Crystal record: NbMoV8Si6 (I-42m)

This crystal was derived from TiV4Si3 (I4/mcm) by replacing Ti by Nb, then replacing 50% of the Nb by Mo in an ordered pattern.

VASP relaxed the cell in r2SCAN, with PBE PAW potentials (Si, V_sv, Nb_sv, Mo_sv), a 500 eV cutoff, Gaussian smearing of 0.1 eV. A copy was also relaxed with PBEsol (Quantum ESPRESSO), the machine-learned potential PET-MAD-S 1.6 and LDA (VASP).

Computing times, on virtual CPUs of a shared Intel Xeon server
Method | k-points | One run
r2SCAN (VASP) | 7×7×7 | not given
r2SCAN (GPAW) | 7×7×7 | 9 min on 8 CPUs
PBEsol (Quantum ESPRESSO) | 7×7×7 | not given
LDA (VASP) | 7×7×7 | not given
revTPSS (VASP) | 7×7×7 | not given
PET-MAD-S 1.6 | n/a | under 1 s on 1 CPU
One run is the wall time to compute the 16-atom cell from scratch, at fixed geometry with those k-points, plus any analysis of its bands, orbitals and charges, which differs between methods.

The density of states is a broadened average over interpolated bands, and can be 20% or more from the value at the Fermi level itself.

data_NbMoV8Si6
_symmetry_space_group_name_H-M 'I-42m'
_symmetry_Int_Tables_number 121
_cell_length_a 9.444
_cell_length_b 9.444
_cell_length_c 4.818
_cell_angle_alpha 90
_cell_angle_beta 90
_cell_angle_gamma 90
loop_
_atom_site_label
_atom_site_fract_x
_atom_site_fract_y
_atom_site_fract_z
Si1 0.3271 0.3271 0.2455
Si2 0 0.5 0
Mo1 0 0 0.5
Nb1 0 0 0
V1 0.0713 0.2774 0.2487

Property | Method and value
Formation energy (eV/atom) | r2SCAN gives −0.547, PBEsol gives −0.579, PET-MAD-S 1.6 gives −0.559, LDA gives −0.551
Volume per atom (Å³) | r2SCAN gives 13.43, PBEsol gives 13.21, PET-MAD-S 1.6 gives 13.45, LDA gives 13.04
Bulk modulus (GPa) | PET-MAD-S 1.6 gives 186
Density of states within 0.4 eV of E_F (states/eV per atom) | r2SCAN gives 0.66, PBEsol gives 0.72, LDA gives 0.72

It has no band gap in r2SCAN, and the states at the Fermi level are mainly V d. Local-orbital vdW-DF2 in the program SIESTA disagrees on the formation energy, giving −0.283 eV/atom.

At 0 K, PET-MAD-S 1.6 finds no imaginary vibration at the zone centre. Its r2SCAN energy of mixing from NbV4Si3 and MoV4Si3 in the I4/mcm structure is −5 meV/atom.